Crystal record: Mg2Y2Pd8Sn3Pb (Cm)

This crystal was modelled from MgYPd4Sn2 (R-3m) by replacing 25% of the Sn by Pb in an ordered pattern.

Structure relaxed by r2SCAN in the program VASP. Relaxed separately: PBEsol (VASP) and the machine-learned potential SevenNet-0.

Computing times, on virtual CPUs of a shared Intel Xeon server
Method | k-points | One run
r2SCAN (VASP) | 7×4×7 | 4.3 min on 16 CPUs
PBEsol (VASP) | 7×4×7 | 3.7 min on 8 CPUs
SevenNet-0 | n/a | under 1 s on 1 CPU
One run is the wall time to compute the 16-atom cell from scratch, at fixed geometry with those k-points, plus any analysis of its bands, orbitals and charges, which differs between methods.

The density of states is a broadened average over interpolated bands, and can be 20% or more from the value at the Fermi level itself. The k-mesh alone can make changes of about 3% in the density of states, so its trend here is hardly resolved.

Monoclinic, Cm (No. 8), with a = 15.781 Å, b = 4.670 Å, c = 8.098 Å, β = 99.8°
Mg 2a (0.2443, 0, 0.749), 2a (0.7583, 0, 0.249)
Y 2a (0.9984, 0, 0.001), 2a (0.5010, 0, 0.501)
Pd 2a (0.1877, 0, 0.066), 2a (0.6920, 0, 0.559), 2a (0.3052, 0, 0.448), 2a (0.8017, 0, 0.915), 2a (0.0706, 0, 0.691), 2a (0.5899, 0, 0.198), 2a (0.4181, 0, 0.798), 2a (0.9353, 0, 0.323)
Pb 2a (0.3730, 0, 0.125)
Sn 2a (0.8719, 0, 0.623), 2a (0.1275, 0, 0.377), 2a (0.6250, 0, 0.876)

At 0 K, SevenNet-0 finds it unstable, with imaginary vibration in a supercell of 32 atoms (down to 26i cm⁻¹).

Method | Formation energy (eV/atom) | Volume per atom (Å³) | Bulk modulus (GPa) | Density of states within 0.4 eV of E_F (states/eV per atom)
r2SCAN | −0.726 | 18.37 | n/a | 0.40
PBEsol | −0.731 | 17.92 | n/a | 0.42
SevenNet-0 | −0.708 | 18.87 | 93 | n/a

It has no band gap in r2SCAN.